Mg2SnSiP4 (I-4)

Mg2SnSiP4 was built from Mg2SnSiN4 (I-4; itself made from MgSiN2 by substitution) by replacing N by P.

PBEsol: plane-wave DFT (Quantum ESPRESSO), gave the structure
PBE0: hybrid DFT (VASP), at the PBEsol geometry
SevenNet-0: machine-learned potential, relaxed for itself
SCAN: meta-GGA DFT (VASP), at the PBEsol geometry

Computing times, on virtual CPUs of a shared server
Method | k-points | One run
PBEsol (Quantum ESPRESSO) | 6×6×6 | 2.3 min on 8 CPUs
SCAN (VASP) | 6×6×6 | not given
PBE0 (VASP) | 3×3×3 | not given
SevenNet-0 | n/a | under 1 s on 1 CPU
One run is the wall time to compute the 8-atom cell from scratch, at fixed geometry with those k-points, plus any analysis of its bands, orbitals and charges, which differs between methods.

The formation energy's elemental references include orthorhombic P.

The crystal is tetragonal (I-4). Its primitive cell in extended XYZ format, in Å:
8
Lattice="-2.8993 2.8993 5.4093 2.8993 -2.8993 5.4093 2.8993 2.8993 -5.4093" pbc="T T T"
P 1.325 1.319 4.157
P 4.218 1.574 1.252
P 1.574 1.58 -1.252
P -1.319 1.325 6.661
Mg 0 0 0
Mg 0 2.899 2.705
Si 0 0 5.409
Sn 2.899 0 2.705

Mg has 4 P at 2.52 to 2.56 Å; Si has 4 P at 2.25 Å; Sn has 4 P at 2.52 Å.

Property | Method and value
Band gap (eV) | PBEsol gives 1.58, PBE0 gives 3.01, SCAN gives 1.95
Formation energy (eV/atom) | PBEsol gives −0.350, SevenNet-0 gives −0.379
Volume per atom (Å³) | PBEsol gives 22.73, SevenNet-0 gives 23.40
Bulk modulus (GPa) | SevenNet-0 gives 64

In PBEsol the gap is direct; the valence edge is mainly P p. Local-orbital rev-vdW-DF2 in the program CP2K has no result, as it failed a test of convergence.

At 0 K, SevenNet-0 finds no imaginary vibration in a supercell of 64 atoms.